Relaxed structures: VMn2As

Films of VMn2As with (110) faces were cut to different thicknesses. Each has the bulk's composition, and bare surfaces. Indices refer to the conventional cell of the ordered crystal (Fm-3m). The in-plane lattice was held at the bulk's, and all atoms relaxed.

The (110) surface of VMn2As (Fm-3m), 4.0 Å film, spin-polarized, relaxed in PBEsol (doubtful):
8
Lattice="3.9988 0 0 0 5.6551 0 0 0 14.9994" pbc="T T F"
As 1.999 0 6.281
V 1.999 2.828 6.54
Mn 0 1.38 6.606
Mn 0 4.275 6.606
Mn 1.999 1.447 8.394
Mn 1.999 4.208 8.394
V 0 0 8.459
As 0 2.828 8.719

The (110) surface of VMn2As (Fm-3m), 4.0 Å film, spin-polarized, relaxed in r2SCAN (doubtful):
8
Lattice="4.0151 0 0 0 5.6781 0 0 0 14.9994" pbc="T T F"
As 2.008 0 6.179
Mn 0 1.44 6.403
Mn 0 4.238 6.403
V 2.008 2.839 6.482
V 0 0 8.518
Mn 2.008 1.399 8.596
Mn 2.008 4.279 8.596
As 0 2.839 8.82

The (110) surface of VMn2As (Fm-3m), 8.0 Å film, spin-polarized, relaxed in PBEsol (doubtful):
16
Lattice="3.9988 0 0 0 5.6551 0 0 0 18.9983" pbc="T T F"
As 1.999 0 6.304
V 1.999 2.828 6.539
Mn 0 1.373 6.573
Mn 0 4.282 6.573
V 0 0 8.486
Mn 1.999 1.419 8.461
As 0 2.828 8.513
Mn 1.999 4.236 8.461
As 1.999 0 10.485
Mn 0 1.408 10.537
V 1.999 2.828 10.512
Mn 0 4.247 10.537
Mn 1.999 1.454 12.426
Mn 1.999 4.201 12.426
V 0 0 12.46
As 0 2.828 12.694

The (110) surface of VMn2As (Fm-3m), 12.0 Å film, spin-polarized, relaxed in PBEsol (doubtful):
24
Lattice="3.9988 0 0 0 5.6551 0 0 0 22.9972" pbc="T T F"
As 1.999 0 6.303
V 1.999 2.828 6.539
Mn 0 1.378 6.564
Mn 0 4.277 6.564
V 0 0 8.481
Mn 1.999 1.419 8.465
As 0 2.828 8.514
Mn 1.999 4.236 8.465
As 1.999 0 10.502
Mn 0 1.411 10.508
V 1.999 2.828 10.477
Mn 0 4.244 10.508
V 0 0 12.52
Mn 1.999 1.416 12.489
As 0 2.828 12.495
Mn 1.999 4.239 12.489
As 1.999 0 14.483
Mn 0 1.409 14.532
V 1.999 2.828 14.516
Mn 0 4.247 14.532
Mn 1.999 1.45 16.433
Mn 1.999 4.205 16.433
V 0 0 16.458
As 0 2.828 16.694

The (110) surface of VMn2As (Fm-3m), 16.0 Å film, spin-polarized, relaxed in PBEsol (doubtful):
32
Lattice="3.9988 0 0 0 5.6551 0 0 0 26.9961" pbc="T T F"
As 1.999 0 6.304
V 1.999 2.828 6.543
Mn 0 1.378 6.564
Mn 0 4.277 6.564
V 0 0 8.485
Mn 1.999 1.419 8.465
As 0 2.828 8.515
Mn 1.999 4.236 8.465
As 1.999 0 10.5
Mn 0 1.413 10.505
V 1.999 2.828 10.489
Mn 0 4.242 10.505
V 0 0 12.511
Mn 1.999 1.414 12.493
As 0 2.828 12.498
Mn 1.999 4.241 12.493
As 1.999 0 14.498
Mn 0 1.413 14.503
V 1.999 2.828 14.485
Mn 0 4.242 14.503
V 0 0 16.507
Mn 1.999 1.415 16.491
As 0 2.828 16.496
Mn 1.999 4.241 16.491
As 1.999 0 18.481
Mn 0 1.409 18.531
V 1.999 2.828 18.511
Mn 0 4.247 18.531
Mn 1.999 1.449 20.432
Mn 1.999 4.206 20.432
V 0 0 20.454
As 0 2.828 20.693
